Relaxed structures: Mg4Au2Zn

In Mg4Au2Zn, one Zn atom in 7 was replaced by Al, In or Sn. All runs used one cell of 49 atoms, in which the atoms and the lattice relaxed.

Mg4Au2Zn (R-3m), relaxed in HSE06:
{"group": "R-3m", "cell": {"a": 4.609, "c": 22.01}, "sites": [["Au", "6c", 0, 0, 0.2543], ["Mg", "6c", 0, 0, 0.1294], ["Mg", "6c", 0, 0, 0.3827], ["Zn", "3a", 0, 0, 0]]}

Al substituting for Zn in Mg4Au2Zn (R-3m), 1 in 7, relaxed in r2SCAN:
{"group": "R-3", "cell": {"a": 12.111, "c": 21.985}, "sites": [["Al", "3a", 0, 0, 0], ["Au", "6c", 0, 0, 0.2548], ["Au", "18f", 0.0468, 0.2332, 0.92], ["Au", "18f", 0.0514, 0.2391, 0.4135], ["Mg", "6c", 0, 0, 0.1312], ["Mg", "6c", 0, 0, 0.3824], ["Mg", "18f", 0.0442, 0.2375, 0.2854], ["Mg", "18f", 0.0475, 0.2387, 0.7951], ["Mg", "18f", 0.0489, 0.2434, 0.0477], ["Mg", "18f", 0.05, 0.2395, 0.5379], ["Zn", "18f", 0.0432, 0.2338, 0.6666]]}

Al substituting for Zn in Mg4Au2Zn (R-3m), 1 in 7, relaxed in PBEsol:
{"group": "R-3", "cell": {"a": 12.09, "c": 21.895}, "sites": [["Al", "3a", 0, 0, 0], ["Au", "6c", 0, 0, 0.2561], ["Au", "18f", 0.0465, 0.8145, 0.9206], ["Au", "18f", 0.0526, 0.813, 0.4125], ["Mg", "6c", 0, 0, 0.132], ["Mg", "6c", 0, 0, 0.3839], ["Mg", "18f", 0.0428, 0.8056, 0.2841], ["Mg", "18f", 0.0475, 0.8084, 0.7953], ["Mg", "18f", 0.0491, 0.805, 0.0482], ["Mg", "18f", 0.051, 0.8111, 0.5375], ["Zn", "18f", 0.0412, 0.809, 0.6666]]}

Al substituting for Zn in Mg4Au2Zn (R-3m), 1 in 7, relaxed in HSE06:
{"group": "R-3", "cell": {"a": 12.196, "c": 22.024}, "sites": [["Al", "3a", 0, 0, 0], ["Au", "6c", 0, 0, 0.2558], ["Au", "18f", 0.0469, 0.8134, 0.9211], ["Au", "18f", 0.0513, 0.8121, 0.4123], ["Mg", "6c", 0, 0, 0.1316], ["Mg", "6c", 0, 0, 0.3842], ["Mg", "18f", 0.0441, 0.8067, 0.2835], ["Mg", "18f", 0.0474, 0.8088, 0.7959], ["Mg", "18f", 0.0488, 0.806, 0.0493], ["Mg", "18f", 0.0499, 0.8106, 0.5371], ["Zn", "18f", 0.0431, 0.8093, 0.6667]]}

In substituting for Zn in Mg4Au2Zn (R-3m), 1 in 7, relaxed in r2SCAN:
{"group": "R-3", "cell": {"a": 12.143, "c": 22.049}, "sites": [["Au", "6c", 0, 0, 0.2553], ["Au", "18f", 0.0472, 0.2362, 0.9191], ["Au", "18f", 0.0521, 0.2387, 0.4139], ["In", "3a", 0, 0, 0], ["Mg", "6c", 0, 0, 0.1327], ["Mg", "6c", 0, 0, 0.3824], ["Mg", "18f", 0.045, 0.2375, 0.286], ["Mg", "18f", 0.0473, 0.2381, 0.7947], ["Mg", "18f", 0.0491, 0.2459, 0.0485], ["Mg", "18f", 0.0496, 0.2392, 0.5378], ["Zn", "18f", 0.0439, 0.2341, 0.6663]]}

In substituting for Zn in Mg4Au2Zn (R-3m), 1 in 7, relaxed in PBEsol:
{"group": "R-3", "cell": {"a": 12.117, "c": 21.958}, "sites": [["Au", "6c", 0, 0, 0.2565], ["Au", "18f", 0.0471, 0.8115, 0.9199], ["Au", "18f", 0.0527, 0.8137, 0.413], ["In", "3a", 0, 0, 0], ["Mg", "6c", 0, 0, 0.1332], ["Mg", "6c", 0, 0, 0.3838], ["Mg", "18f", 0.0442, 0.807, 0.2849], ["Mg", "18f", 0.0473, 0.809, 0.795], ["Mg", "18f", 0.0492, 0.8032, 0.0492], ["Mg", "18f", 0.0501, 0.8107, 0.5374], ["Zn", "18f", 0.0428, 0.8096, 0.6663]]}

In substituting for Zn in Mg4Au2Zn (R-3m), 1 in 7, relaxed in HSE06:
{"group": "R-3", "cell": {"a": 12.226, "c": 22.085}, "sites": [["Au", "6c", 0, 0, 0.2564], ["Au", "18f", 0.0474, 0.2363, 0.9203], ["Au", "18f", 0.0521, 0.2388, 0.4127], ["In", "3a", 0, 0, 0], ["Mg", "6c", 0, 0, 0.1333], ["Mg", "6c", 0, 0, 0.3842], ["Mg", "18f", 0.045, 0.2374, 0.2843], ["Mg", "18f", 0.0472, 0.238, 0.7956], ["Mg", "18f", 0.0491, 0.2454, 0.0504], ["Mg", "18f", 0.0493, 0.239, 0.537], ["Zn", "18f", 0.0439, 0.2343, 0.6663]]}

Sn substituting for Zn in Mg4Au2Zn (R-3m), 1 in 7, relaxed in r2SCAN:
{"group": "R-3", "cell": {"a": 12.146, "c": 22.094}, "sites": [["Au", "6c", 0, 0, 0.2555], ["Au", "18f", 0.0477, 0.2384, 0.9184], ["Au", "18f", 0.0521, 0.2383, 0.4141], ["Mg", "6c", 0, 0, 0.1331], ["Mg", "6c", 0, 0, 0.3822], ["Mg", "18f", 0.046, 0.2377, 0.2866], ["Mg", "18f", 0.0469, 0.2376, 0.7944], ["Mg", "18f", 0.049, 0.2462, 0.0488], ["Mg", "18f", 0.0495, 0.2388, 0.5378], ["Sn", "3a", 0, 0, 0], ["Zn", "18f", 0.0452, 0.2351, 0.6661]]}

Sn substituting for Zn in Mg4Au2Zn (R-3m), 1 in 7, relaxed in PBEsol:
{"group": "R-3", "cell": {"a": 12.125, "c": 21.999}, "sites": [["Au", "6c", 0, 0, 0.2567], ["Au", "18f", 0.0475, 0.8099, 0.9193], ["Au", "18f", 0.0527, 0.8141, 0.4133], ["Mg", "6c", 0, 0, 0.1336], ["Mg", "6c", 0, 0, 0.3836], ["Mg", "18f", 0.0453, 0.8078, 0.2855], ["Mg", "18f", 0.047, 0.8092, 0.7948], ["Mg", "18f", 0.0491, 0.8027, 0.0496], ["Mg", "18f", 0.0497, 0.8107, 0.5374], ["Sn", "3a", 0, 0, 0], ["Zn", "18f", 0.0442, 0.8101, 0.6661]]}

Sn substituting for Zn in Mg4Au2Zn (R-3m), 1 in 7, relaxed in HSE06:
{"group": "R-3", "cell": {"a": 12.226, "c": 22.141}, "sites": [["Au", "6c", 0, 0, 0.2565], ["Au", "18f", 0.0478, 0.2386, 0.9197], ["Au", "18f", 0.052, 0.2383, 0.4131], ["Mg", "6c", 0, 0, 0.1336], ["Mg", "6c", 0, 0, 0.3839], ["Mg", "18f", 0.0461, 0.2377, 0.285], ["Mg", "18f", 0.0469, 0.2374, 0.7953], ["Mg", "18f", 0.0489, 0.2456, 0.0507], ["Mg", "18f", 0.0491, 0.2386, 0.537], ["Sn", "3a", 0, 0, 0], ["Zn", "18f", 0.0456, 0.2354, 0.6661]]}
